Relaxed structures: Cu4As4ClF19

A second Cl atom was put on F sites at different distances from the first, in Cl-doped CuAsF5. All runs used one cell of 28 atoms, in which the atoms and the lattice relaxed.

Cu4As4ClF19 (P1), spin-polarized, not the ground state, relaxed in r2SCAN+D3(BJ):
28
Lattice="6.8981 0.0142 -0.0566 -0.0127 -8.1082 -0.1796 -1.939 3.8936 -6.9093" pbc="T T T"
Cu 1.479 -0.101 -7.007
F -0.164 -3.584 -6.911
F 3.309 0.51 -6.795
F 1.993 -2.387 -6.292
F -1.366 1.605 -6.061
As 1.135 -3.607 -5.39
F 4.557 -3.595 -5.434
As 4.605 0.385 -5.301
F 1.111 0.351 -5.238
F 0.165 -2.413 -4.557
F 3.692 1.599 -4.459
F 2.422 -3.323 -3.904
Cu 4.18 -4.024 -3.651
F 5.842 0.489 -3.724
Cu 0.728 -0.206 -3.482
F 5.924 -4.747 -3.429
F 2.562 -0.773 -3.294
Cl 1.551 -5.972 -2.856
F 4.768 -1.815 -2.593
F 3.848 -4.456 -1.854
As 0.269 -4.547 -1.803
As 3.842 -0.574 -1.79
F 0.369 -0.743 -1.715
F 6.293 -5.78 -1.011
F 2.915 -1.754 -0.899
F 1.578 -4.589 -0.289
F 5.092 -0.636 -0.233
Cu 0.006 -0.056 -0.001

Cu4As4ClF19 (P1), spin-polarized, not the ground state, relaxed in rVV10:
28
Lattice="6.8557 0.0131 0.0524 -0.0137 -8.2974 -0.1594 -2.0381 4.0042 -7.0269" pbc="T T T"
Cu 1.359 -0.096 -7.064
F -0.217 -3.698 -7.028
Cu 4.818 3.963 -6.972
F 3.242 0.507 -6.891
F 1.936 -2.368 -6.276
F -1.357 1.744 -6.149
As 1.026 -3.617 -5.384
F 4.414 -3.577 -5.419
F 1.007 0.444 -5.284
As 4.525 0.488 -5.294
F 0.015 -2.368 -4.588
F 3.567 1.755 -4.495
F 2.278 -3.412 -3.772
Cu 4.096 -4.097 -3.615
F 5.694 0.493 -3.578
F -0.961 -4.817 -3.522
Cu 0.673 -0.203 -3.511
F 2.564 -0.753 -3.4
Cl 1.538 -6.157 -2.82
F 4.775 -1.934 -2.55
As 0.2 -4.717 -1.789
F 3.826 -4.647 -1.803
As 3.8 -0.658 -1.759
F 0.352 -0.81 -1.724
F 6.151 -6.014 -0.927
F 2.824 -1.888 -0.906
F 1.505 -4.688 -0.189
F 5 -0.634 -0.085

Cu4As4ClF19 (P1), spin-polarized, not the ground state, relaxed in r2SCAN+rVV10:
28
Lattice="6.8447 0.0121 -0.0341 -0.0109 -8.0228 -0.1837 -1.9476 3.8495 -6.9044" pbc="T T T"
Cu 1.446 -0.105 -6.993
F -0.171 -3.548 -6.914
F 3.282 0.503 -6.789
F 1.974 -2.357 -6.264
F -1.349 1.601 -6.051
As 1.102 -3.578 -5.374
F 4.5 -3.538 -5.418
As 4.556 0.378 -5.279
F 1.085 0.36 -5.228
F 0.129 -2.374 -4.556
F 3.638 1.605 -4.459
F 2.372 -3.293 -3.873
F 5.771 0.485 -3.683
Cu 4.136 -3.986 -3.638
Cu 0.71 -0.215 -3.477
F 5.884 -4.701 -3.43
F 2.554 -0.765 -3.301
Cl 1.546 -5.927 -2.831
F 4.744 -1.815 -2.569
As 0.254 -4.496 -1.799
F 3.826 -4.429 -1.84
As 3.812 -0.567 -1.779
F 0.359 -0.757 -1.711
F 6.218 -5.738 -0.999
F 2.871 -1.752 -0.905
F 1.548 -4.545 -0.273
F 5.035 -0.634 -0.201
Cu 0.004 -0.054 -0.002

Cu2As2ClF9 (P1), close pair, spin-polarized, not the ground state, relaxed in r2SCAN+D3(BJ):
28
Lattice="7.3529 -0.1255 -0.2332 0.1673 -8.198 -0.2542 -1.9779 3.9135 -6.7456" pbc="T T T"
F 0.022 -3.773 -6.886
F 3.635 0.302 -6.853
F 2.222 -2.534 -6.517
F -1.432 1.419 -6.124
As 1.505 -3.757 -5.495
F 5.246 -3.647 -5.529
As 5.046 0.083 -5.454
F 1.512 0.082 -5.161
F 0.57 -2.618 -4.561
F 2.933 -3.378 -4.238
Cl 4.003 1.552 -4.212
F -0.862 0.288 -3.878
Cu 4.673 -4.042 -3.782
Cu 0.87 -0.368 -3.451
F 6.404 -4.698 -3.356
Cl 1.539 -5.962 -3.021
F 2.61 -1.032 -2.995
F 4.972 -1.792 -2.672
F 4.03 -4.493 -2.072
As 0.496 -4.493 -1.779
F 0.295 -0.763 -1.704
As 4.038 -0.653 -1.738
F 6.974 -5.829 -1.11
F 3.32 -1.876 -0.716
F 1.907 -4.713 -0.38
F 5.521 -0.637 -0.347
Cu 3.76 -4.162 -0.244
Cu 0 0 0

Cu2As2ClF9 (P1), close pair, spin-polarized, not the ground state, relaxed in rVV10:
28
Lattice="7.3111 -0.1409 -0.1186 0.1764 -8.4385 -0.2258 -2.0808 4.0549 -6.8461" pbc="T T T"
F -0.039 -3.854 -7.003
F 3.57 0.316 -6.923
F 2.195 -2.565 -6.484
F -1.385 1.599 -6.165
As 1.374 -3.786 -5.47
F 5.104 -3.657 -5.5
As 5.018 0.174 -5.436
F 1.397 0.217 -5.193
F 0.415 -2.566 -4.576
Cl 3.902 1.632 -4.189
F 2.778 -3.505 -4.082
F -0.956 0.291 -3.798
Cu 4.582 -4.149 -3.728
Cu 0.825 -0.376 -3.462
F 6.363 -4.815 -3.393
F 2.628 -1.019 -3.108
Cl 1.505 -6.157 -3.002
F 4.991 -1.958 -2.614
F 4.01 -4.742 -1.998
As 0.389 -4.699 -1.755
F 0.302 -0.867 -1.69
As 4.032 -0.739 -1.719
F 6.792 -6.124 -1.026
F 3.212 -1.96 -0.706
F 1.837 -4.841 -0.268
Cu 3.744 -4.29 -0.172
F 5.445 -0.67 -0.187
Cu 0 0 0

Cu2As2ClF9 (P1), close pair, spin-polarized, not the ground state, relaxed in r2SCAN+rVV10:
28
Lattice="7.2836 -0.1292 -0.2051 0.1697 -8.117 -0.2738 -1.988 3.8591 -6.7462" pbc="T T T"
F 0.013 -3.745 -6.91
F 3.597 0.29 -6.862
F 2.207 -2.529 -6.505
F -1.401 1.417 -6.123
As 1.462 -3.742 -5.489
F 5.174 -3.608 -5.526
As 4.995 0.072 -5.443
F 1.465 0.085 -5.164
F 0.524 -2.583 -4.578
F 2.871 -3.36 -4.212
Cl 3.925 1.548 -4.234
F -0.886 0.294 -3.855
Cu 4.619 -4.011 -3.776
F 6.351 -4.681 -3.37
Cu 0.846 -0.375 -3.449
Cl 1.541 -5.935 -2.992
F 2.594 -1.027 -3.013
F 4.941 -1.804 -2.647
F 4 -4.472 -2.061
As 0.471 -4.459 -1.782
F 0.291 -0.779 -1.699
As 4.003 -0.645 -1.736
F 6.866 -5.805 -1.103
F 3.258 -1.858 -0.72
F 1.869 -4.677 -0.363
F 5.452 -0.642 -0.315
Cu 3.727 -4.123 -0.239
Cu 0 0 0

Cu2As2ClF9 (P1), middle pair, spin-polarized, not the ground state, relaxed in r2SCAN+D3(BJ):
28
Lattice="7.0144 -0.0976 0.0154 0.129 -8.3842 -0.1265 -2.1196 4.1079 -7.0001" pbc="T T T"
Cu 1.422 -0.03 -7.039
F 3.26 0.522 -6.74
F -1.532 1.726 -6.119
F 2.273 -2.209 -5.97
F 4.431 -4.016 -5.403
F 0.982 0.382 -5.281
As 4.602 0.362 -5.287
As 1.554 -3.582 -5.177
F 3.693 1.526 -4.384
F 0.391 -2.589 -4.321
F 5.875 0.433 -3.726
F 2.659 -3.338 -3.65
Cu 4.352 -4.259 -3.536
Cu 0.63 -0.176 -3.512
F 6.057 -5.016 -3.397
F 2.447 -0.745 -3.281
Cl 1.584 -6.028 -3.001
F 4.756 -1.937 -2.704
As 0.319 -4.652 -1.843
F 0.17 -0.82 -1.803
As 3.838 -0.73 -1.811
F 4.067 -4.695 -1.738
F 6.513 -6.001 -0.958
F 2.929 -1.992 -1.017
F 1.682 -4.615 -0.381
F 5.05 -0.845 -0.231
Cl 2.007 -7.646 -0.14
Cu 6.901 -0.326 -0.02

Cu2As2ClF9 (P1), middle pair, spin-polarized, not the ground state, relaxed in rVV10:
28
Lattice="6.9459 -0.1477 0.1196 0.1831 -8.5871 -0.1504 -2.2308 4.2007 -7.0877" pbc="T T T"
Cu 1.278 -0.083 -7.091
F 3.179 0.459 -6.863
F -1.507 1.845 -6.207
F 2.229 -2.2 -5.964
F 4.332 -4.019 -5.4
F 0.885 0.438 -5.32
As 4.496 0.402 -5.293
As 1.465 -3.621 -5.203
F 0.237 -2.605 -4.375
F 3.555 1.628 -4.424
F 2.525 -3.438 -3.557
F 5.71 0.324 -3.583
Cu 4.257 -4.375 -3.515
Cu 0.596 -0.206 -3.534
F 5.982 -5.177 -3.437
F 2.468 -0.743 -3.358
Cl 1.567 -6.209 -3.058
F 4.786 -2.154 -2.631
As 0.237 -4.878 -1.857
F 0.197 -0.886 -1.789
As 3.844 -0.866 -1.775
F 4.002 -4.941 -1.708
F 2.853 -2.124 -0.979
F 6.364 -6.376 -0.925
F 1.598 -4.77 -0.285
Cl 2.139 -7.822 -0.217
F 4.985 -0.874 -0.069
Cu 6.872 -0.335 0.099

Cu2As2ClF9 (P1), middle pair, spin-polarized, not the ground state, relaxed in r2SCAN+rVV10:
28
Lattice="6.9449 -0.1188 0.0414 0.1539 -8.2953 -0.1289 -2.1376 4.0685 -7.0107" pbc="T T T"
Cu 1.379 -0.038 -7.042
F 3.225 0.502 -6.754
F -1.508 1.732 -6.12
F 2.257 -2.176 -5.944
F 4.375 -3.967 -5.389
As 4.544 0.343 -5.278
F 0.948 0.382 -5.285
As 1.524 -3.552 -5.165
F 3.625 1.519 -4.398
F 0.355 -2.55 -4.321
F 5.788 0.409 -3.69
F 2.612 -3.306 -3.621
Cu 4.302 -4.233 -3.525
Cu 0.614 -0.179 -3.512
F 6 -5.006 -3.4
F 2.438 -0.737 -3.293
Cl 1.587 -5.984 -2.986
F 4.731 -1.957 -2.677
As 0.297 -4.613 -1.845
F 0.175 -0.819 -1.796
As 3.811 -0.733 -1.804
F 4.04 -4.677 -1.724
F 2.879 -1.988 -1.023
F 6.429 -6.001 -0.949
F 1.648 -4.563 -0.371
F 4.988 -0.857 -0.197
Cl 2.038 -7.55 -0.138
Cu 6.836 -0.338 0.01

Cu2As2ClF9 (P1), far pair, spin-polarized, not the ground state, relaxed in r2SCAN+D3(BJ):
28
Lattice="6.985 0.0278 -0.1178 -0.0296 -8.447 -0.0237 -1.8928 4.185 -6.9882" pbc="T T T"
Cu 1.554 0.176 -7.007
F -0.227 -3.668 -6.802
F 3.388 0.769 -6.774
Cl 2.275 -2.325 -6.481
F -1.357 1.808 -6.012
F 4.616 -3.875 -5.398
As 1.099 -3.722 -5.289
As 4.724 0.561 -5.349
F 1.161 0.569 -5.224
F 0.183 -2.489 -4.459
F 3.818 1.706 -4.413
F 2.443 -3.51 -3.819
F 5.981 0.587 -3.769
Cu 4.234 -4.178 -3.596
Cu 0.777 -0.105 -3.501
F 6.005 -4.877 -3.369
F 2.567 -0.778 -3.368
F 4.782 -1.865 -2.756
Cl 1.595 -6.166 -2.714
As 3.901 -0.639 -1.886
As 0.345 -4.64 -1.765
F 3.913 -4.462 -1.78
F 0.402 -0.736 -1.763
F 2.958 -1.8 -0.983
F 6.451 -5.773 -0.946
F 5.195 -0.817 -0.397
F 1.623 -4.607 -0.227
Cu 6.965 -0.161 -0.133

Cu2As2ClF9 (P1), far pair, spin-polarized, not the ground state, relaxed in rVV10:
28
Lattice="6.9946 0.0304 -0.0301 -0.0322 -8.6063 -0.015 -1.9834 4.2711 -7.0714" pbc="T T T"
Cu 1.474 0.18 -7.049
F -0.269 -3.786 -6.93
F 3.371 0.754 -6.879
Cl 2.204 -2.341 -6.471
F -1.344 1.929 -6.093
F 4.562 -3.806 -5.388
As 4.702 0.648 -5.354
As 0.973 -3.731 -5.27
F 1.104 0.652 -5.248
F 0.038 -2.424 -4.478
F 3.754 1.844 -4.444
F 2.337 -3.581 -3.728
F 5.9 0.566 -3.652
Cu 4.191 -4.226 -3.576
Cu 0.735 -0.117 -3.518
F 6.018 -4.909 -3.403
F 2.586 -0.744 -3.425
Cl 1.602 -6.326 -2.706
F 4.81 -1.958 -2.696
As 0.312 -4.791 -1.753
F 0.369 -0.835 -1.776
As 3.887 -0.7 -1.83
F 3.897 -4.65 -1.749
F 2.898 -1.906 -0.951
F 6.401 -5.995 -0.885
F 5.153 -0.814 -0.237
F 1.579 -4.693 -0.132
Cu 6.97 -0.16 -0.047

Cu2As2ClF9 (P1), far pair, spin-polarized, not the ground state, relaxed in r2SCAN+rVV10:
28
Lattice="6.9488 0.026 -0.1044 -0.0276 -8.346 -0.0191 -1.8973 4.1392 -6.9834" pbc="T T T"
Cu 1.531 0.184 -6.995
F -0.227 -3.614 -6.801
F 3.375 0.762 -6.771
Cl 2.261 -2.283 -6.439
F -1.342 1.805 -6.004
F 4.59 -3.808 -5.38
As 1.071 -3.685 -5.267
As 4.695 0.555 -5.335
F 1.143 0.589 -5.216
F 0.154 -2.447 -4.443
F 3.783 1.711 -4.415
F 2.409 -3.471 -3.792
F 5.933 0.588 -3.741
Cu 4.206 -4.132 -3.583
Cu 0.764 -0.107 -3.5
F 5.98 -4.829 -3.363
F 2.562 -0.766 -3.376
Cl 1.6 -6.107 -2.686
F 4.766 -1.849 -2.739
As 3.878 -0.62 -1.879
As 0.333 -4.585 -1.753
F 3.899 -4.423 -1.767
F 0.394 -0.749 -1.764
F 2.926 -1.785 -0.986
F 6.403 -5.736 -0.937
F 5.154 -0.805 -0.379
F 1.601 -4.558 -0.207
Cu 6.929 -0.157 -0.126

CuAsF5 (C2/c), spin-polarized, relaxed in r2SCAN+rVV10:
{"group": "C2/c", "cell": {"a": 6.756, "b": 7.702, "c": 7.093, "beta": 101.0}, "sites": [["As", "4e", 0, 0.4385, 0.25], ["Cu", "4a", 0, 0, 0], ["F", "4e", 0, 0.0785, 0.75], ["F", "8f", 0.1163, 0.278, 0.1344], ["F", "8f", 0.2258, 0.4214, 0.4762]]}
